Relaxed structures: RbI3

In RbI3, one Rb atom in 8 was replaced by Na, Ca or Cs. All runs used one cell of 32 atoms, in which the atoms and the lattice relaxed.

RbI3 (Pnma), relaxed in r2SCAN:
{"group": "Pnma", "cell": {"a": 10.914, "b": 6.741, "c": 9.952}, "sites": [["I", "4c", 0.0729, 0.75, 0.2642], ["I", "4c", 0.1274, 0.25, 0.5474], ["I", "4c", 0.1593, 0.75, 0.8528], ["Rb", "4c", 0.1726, 0.25, 0.0278]]}

RbI3 (Pnma), relaxed in PBEsol:
{"group": "Pnma", "cell": {"a": 10.647, "b": 6.57, "c": 9.771}, "sites": [["I", "4c", 0.0778, 0.75, 0.2608], ["I", "4c", 0.1277, 0.25, 0.5495], ["I", "4c", 0.1579, 0.75, 0.8511], ["Rb", "4c", 0.1718, 0.25, 0.028]]}

RbI3 (Pnma), relaxed in r2SCAN+D3(BJ):
{"group": "Pnma", "cell": {"a": 10.784, "b": 6.613, "c": 9.794}, "sites": [["I", "4c", 0.0758, 0.75, 0.2633], ["I", "4c", 0.126, 0.25, 0.545], ["I", "4c", 0.1579, 0.75, 0.8484], ["Rb", "4c", 0.1703, 0.25, 0.0274]]}

Na substituting for Rb in RbI3 (Pnma), 1 in 8, relaxed in r2SCAN:
32
Lattice="-0.0203 6.7064 9.9838 -0.0203 -6.7064 9.9838 10.8212 -6.7064 -0.0214" pbc="T T T"
I 9.31 -5.03 1.316
I 0.791 -1.72 2.685
I 9.442 -8.405 4.534
Rb 7.434 -5.03 4.653
Rb 3.515 -1.652 5.317
I 1.387 1.677 5.452
I 7.098 -8.353 6.479
I 7.098 -1.706 6.479
I 10.082 -5.03 7.428
I 4.593 1.677 7.678
I 4.51 -5.03 7.751
I 1.683 -1.854 8.602
Na 1.604 -5.03 9.382
I 6.86 1.677 9.483
I 6.713 -5.03 9.611
Rb 8.918 -8.333 9.696
Rb 8.918 -1.726 9.696
Rb 1.868 1.677 10.326
I 4.032 -8.371 10.53
I 4.032 -1.688 10.53
I 9.065 -5.03 11.501
I 6.223 -8.437 12.374
I 6.223 -1.623 12.374
I 0.771 -1.633 12.669
I 3.537 -5.03 13.395
I 3.741 1.677 13.545
I 9.422 -8.361 14.518
Rb 7.129 -5.03 14.658
Rb 3.495 -1.701 15.301
I 1.373 1.677 15.39
I 9.957 -5.03 17.201
I 1.662 -1.499 18.585

Na substituting for Rb in RbI3 (Pnma), 1 in 8, relaxed in PBEsol:
32
Lattice="-0.0269 6.5392 9.7868 -0.0269 -6.5392 9.7868 10.5608 -6.5392 -0.0286" pbc="T T T"
I 9.127 -4.904 1.291
I 0.83 -1.673 2.588
I 9.217 -8.198 4.41
Rb 7.25 -4.904 4.538
Rb 3.437 -1.622 5.209
I 1.347 1.635 5.363
I 6.917 -8.143 6.354
I 6.917 -1.666 6.354
I 9.782 -4.904 7.303
I 4.429 1.635 7.485
I 4.331 -4.904 7.573
I 1.615 -1.796 8.404
I 6.698 1.635 9.258
Na 1.525 -4.904 9.354
I 6.538 -4.904 9.4
Rb 8.7 -8.118 9.502
Rb 8.7 -1.691 9.502
Rb 1.807 1.635 10.126
I 3.916 -8.159 10.333
I 3.916 -1.65 10.333
I 8.862 -4.904 11.288
I 6.112 -8.218 12.158
I 6.112 -1.591 12.158
I 0.803 -1.597 12.375
I 3.437 -4.904 13.089
I 3.67 1.635 13.253
I 9.19 -8.15 14.197
Rb 6.93 -4.904 14.35
Rb 3.41 -1.648 14.996
I 1.334 1.635 15.103
I 9.664 -4.904 16.882
I 1.588 -1.473 18.191

Ca substituting for Rb in RbI3 (Pnma), 1 in 8, relaxed in r2SCAN:
32
Lattice="0.0697 6.7537 9.7339 0.0697 -6.7537 9.7339 10.9913 -6.7537 0.082" pbc="T T T"
I 0.812 -2.006 2.669
Rb 7.691 -5.065 4.459
I 9.576 -8.548 4.551
I 1.211 1.688 4.904
Rb 3.591 -1.566 5.172
I 7.204 -8.259 6.42
I 7.204 -1.871 6.42
I 4.375 1.688 7.032
I 10.424 -5.065 7.259
I 4.524 -5.065 7.835
I 1.791 -1.99 8.497
I 7.128 1.688 9.089
Ca 1.73 -5.065 9.531
Rb 9.111 -8.555 9.587
I 6.865 -5.065 9.566
Rb 9.111 -1.576 9.587
Rb 2.128 1.688 10.049
I 4.26 -8.515 10.319
I 4.26 -1.616 10.319
I 10.11 -11.819 11.295
I 9.294 -5.065 11.268
I 6.428 -8.538 12.148
I 6.428 -1.592 12.148
I 3.287 -5.065 12.384
I 0.881 -1.371 12.403
I 4.034 1.688 13.298
I 9.646 -8.337 14.285
Rb 7.473 -5.065 14.678
Rb 3.661 -1.811 14.906
I 1.661 1.688 15.152
I 10.401 -5.065 17.074
I 1.861 -1.387 18.23

Ca substituting for Rb in RbI3 (Pnma), 1 in 8, relaxed in PBEsol:
32
Lattice="0.0155 6.5923 9.5109 0.0155 -6.5923 9.5109 10.7117 -6.5923 0.021" pbc="T T T"
I 0.842 -1.94 2.569
Rb 7.431 -4.944 4.345
I 9.326 -8.351 4.371
I 1.176 1.648 4.784
Rb 3.498 -1.569 5.051
I 7.003 -8.105 6.251
I 7.003 -1.784 6.251
I 4.231 1.648 6.854
I 10.086 -4.944 7.046
I 4.335 -4.944 7.57
I 1.65 -1.934 8.24
I 6.96 1.648 8.861
Ca 1.618 -4.944 9.281
I 6.656 -4.944 9.281
Rb 8.843 -8.33 9.365
Rb 8.843 -1.559 9.365
Rb 2.028 1.648 9.811
I 4.065 -8.281 10.062
I 4.065 -1.607 10.062
I 9.083 -4.944 10.965
I 9.803 -11.537 11.062
I 6.237 -8.299 11.88
I 6.237 -1.59 11.88
I 3.195 -4.944 12.101
I 0.857 -1.356 12.079
I 3.867 1.648 12.98
I 9.342 -8.13 13.882
Rb 7.095 -4.944 14.115
Rb 3.513 -1.727 14.562
I 1.46 1.648 14.862
I 9.888 -4.944 16.657
I 1.666 -1.362 17.751

Cs substituting for Rb in RbI3 (Pnma), 1 in 8, relaxed in r2SCAN:
32
Lattice="0.0163 6.7697 9.9893 0.0163 -6.7697 9.9893 10.9503 -6.7697 0.0176" pbc="T T T"
I 9.151 -5.077 1.509
I 0.798 -1.706 2.638
I 9.554 -8.468 4.529
Rb 7.361 -5.077 4.732
Rb 3.594 -1.698 5.27
I 1.415 1.692 5.494
I 7.234 -8.468 6.463
I 7.234 -1.686 6.463
I 10.145 -5.077 7.34
I 4.747 -5.077 7.586
I 4.701 1.692 7.649
I 1.774 -1.618 8.508
I 6.9 -5.077 9.503
I 6.864 1.692 9.54
Rb 9.073 -8.471 9.721
Rb 9.073 -1.683 9.721
Cs 1.928 -5.077 10.314
Rb 1.902 1.692 10.288
I 4.098 -8.497 10.452
I 4.098 -1.658 10.452
I 9.204 -5.077 11.459
I 6.279 -8.466 12.336
I 6.279 -1.688 12.336
I 0.814 -1.679 12.628
I 3.732 1.692 13.543
I 3.821 -5.077 13.614
I 9.57 -8.456 14.518
Rb 7.419 -5.077 14.735
Rb 3.61 -1.687 15.259
I 1.406 1.692 15.482
I 10.155 -5.077 17.362
I 1.79 -1.767 18.498

Cs substituting for Rb in RbI3 (Pnma), 1 in 8, relaxed in PBEsol:
32
Lattice="0.0137 6.5978 9.8057 0.0137 -6.5978 9.8057 10.692 -6.5978 0.0149" pbc="T T T"
I 8.956 -4.948 1.489
I 0.827 -1.664 2.554
I 9.325 -8.252 4.421
Rb 7.18 -4.948 4.639
Rb 3.515 -1.653 5.176
I 1.382 1.649 5.414
I 7.048 -8.252 6.359
I 7.048 -1.645 6.359
I 9.857 -4.948 7.243
I 4.586 -4.948 7.409
I 4.536 1.649 7.472
I 1.716 -1.58 8.339
I 6.74 -4.948 9.305
I 6.705 1.649 9.339
Rb 8.864 -8.257 9.536
Rb 8.864 -1.64 9.536
Cs 1.874 -4.948 10.112
Rb 1.85 1.649 10.105
I 3.996 -8.28 10.284
I 3.996 -1.617 10.284
I 8.998 -4.948 11.264
I 6.179 -8.253 12.146
I 6.179 -1.644 12.146
I 0.84 -1.635 12.359
I 3.734 -4.948 13.337
I 3.654 1.649 13.277
I 9.339 -8.242 14.226
Rb 7.233 -4.948 14.46
Rb 3.528 -1.646 14.982
I 1.37 1.649 15.22
I 9.864 -4.948 17.08
I 1.73 -1.719 18.145

Cs substituting for Rb in RbI3 (Pnma), 1 in 8, relaxed in r2SCAN+D3(BJ):
32
Lattice="0.0136 6.6377 9.8346 0.0136 -6.6377 9.8346 10.8169 -6.6377 0.0146" pbc="T T T"
I 9.054 -4.978 1.527
I 0.818 -1.674 2.592
I 9.45 -8.303 4.482
Rb 7.243 -4.978 4.663
Rb 3.576 -1.665 5.186
I 1.379 1.659 5.38
I 7.126 -8.304 6.405
I 7.126 -1.653 6.405
I 9.99 -4.978 7.232
I 4.651 -4.978 7.461
I 4.61 1.659 7.518
I 1.733 -1.588 8.332
I 6.797 -4.978 9.378
I 6.763 1.659 9.411
Rb 8.991 -8.306 9.573
Rb 8.991 -1.65 9.573
Cs 1.873 -4.978 10.148
Rb 1.852 1.659 10.126
I 4.062 -8.329 10.266
I 4.062 -1.628 10.266
I 9.108 -4.978 11.319
I 6.234 -8.3 12.152
I 6.234 -1.657 12.152
I 0.831 -1.645 12.427
I 3.701 1.659 13.286
I 3.786 -4.978 13.357
I 9.463 -8.292 14.316
Rb 7.3 -4.978 14.505
Rb 3.59 -1.654 15.021
I 1.371 1.659 15.217
I 9.996 -4.978 17.096
I 1.747 -1.731 18.166
